Crystal record: Au2In6Pb (P-3m1)

Au2In6Pb was derived from Au2In6Sn (P-3m1; itself made from AuIn2 by substitution) by rearranging the Sn and Au atoms into a pattern of space group P3m1, then replacing Sn by Pb.

The geometry is from PBEsol (VASP, 450 eV cutoff) under symmetry constraints. Values from the machine-learned potential SevenNet-0 follow a separate relaxation.

Computing times, on virtual CPUs of a shared server
Method | k-points | One run
PBEsol (VASP) | 7×7×1 | 2.2 min on 4 CPUs
SevenNet-0 | n/a | under 1 s on 1 CPU
One run is the wall time to compute the 18-atom cell from scratch, at fixed geometry with those k-points, plus any analysis of its bands, orbitals and charges, which differs between methods.

The density of states is a broadened average over interpolated bands, and can be 20% or more from the value at the Fermi level itself.

The crystal is trigonal (P-3m1). Its primitive cell in POSCAR format:
Au2In6Pb
1.0
-2.3334 4.0416 0
-2.3334 -4.0416 0
0 0 24.6151
In Pb Au
12 2 4
Direct
0.6667 0.3333 0.0237
0.6667 0.3333 0.5679
0.3333 0.6667 0.4922
0.3333 0.6667 0.9464
0.3333 0.6667 0.1745
0.3333 0.6667 0.7203
0 0 0.0988
0 0 0.643
0 0 0.3668
0 0 0.8721
0.6667 0.3333 0.2999
0.6667 0.3333 0.7945
0 0 0.2325
0.6667 0.3333 0.4342
0 0 0.7575
0.6667 0.3333 0.9092
0.3333 0.6667 0.0609
0.3333 0.6667 0.6057

Formation energy (eV/atom): PBEsol gives −0.123, SevenNet-0 gives −0.143
Volume per atom (Å³): PBEsol gives 25.79, SevenNet-0 gives 27.59
Bulk modulus (GPa): SevenNet-0 gives 40
Density of states within 0.4 eV of E_F (states/eV per atom): PBEsol gives 0.37

It has no band gap in PBEsol.

At 0 K, SevenNet-0 finds no imaginary vibration in a supercell of 72 atoms.